Computed properties of In6P3As2Sb (P-4m2)

The starting structure is that of In2PAs (P-4m2), with 1/3 of the As replaced by Sb in one ordered arrangement.

How was it computed?
We optimised the atoms and lattice with plane-wave PBEsol in GPAW, keeping the symmetry. We then ran the hybrid HSE06 (VASP) on the result. For comparison we relaxed it with the machine-learned potential PET-OMAD-S.

Computing times, on virtual CPUs of a shared server
Method | k-points | One run
PBEsol (GPAW) | 6×6×2 | 2.3 min on 6 CPUs
revTPSS (VASP) | 6×6×2 | not given
HSE06 (VASP) | 4×4×1 | not given
PET-OMAD-S | n/a | under 1 s on 1 CPU
One run is the wall time to compute the 12-atom cell from scratch, at fixed geometry with those k-points, plus any analysis of its bands, orbitals and charges, which differs between methods.

The formation energy's elemental references include orthorhombic P.

Where are the atoms?
data_In6P3As2Sb
_symmetry_space_group_name_H-M 'P-4m2'
_symmetry_Int_Tables_number 115
_cell_length_a 4.275
_cell_length_b 4.275
_cell_length_c 18.114
_cell_angle_alpha 90
_cell_angle_beta 90
_cell_angle_gamma 90
loop_
_atom_site_label
_atom_site_fract_x
_atom_site_fract_y
_atom_site_fract_z
P1 0 0 0
P2 0 0 0.3253
As1 0.5 0.5 0.1626
In1 0 0.5 0.0785
In2 0 0.5 0.4039
In3 0.5 0 0.2465
Sb1 0.5 0.5 0.5

What is known of its stability?
At 0 K, PET-OMAD-S finds no imaginary vibration in a supercell of 48 atoms.

What does the calculation predict?
Method | Band gap (eV) | Formation energy (eV/atom) | Volume per atom (Å³) | Bulk modulus (GPa)
PBEsol | 0.00 | −0.169 | 27.59 | n/a
HSE06 | 0.68 | n/a | n/a | n/a
PET-OMAD-S | n/a | −0.161 | 27.73 | 55

It has no band gap in PBEsol.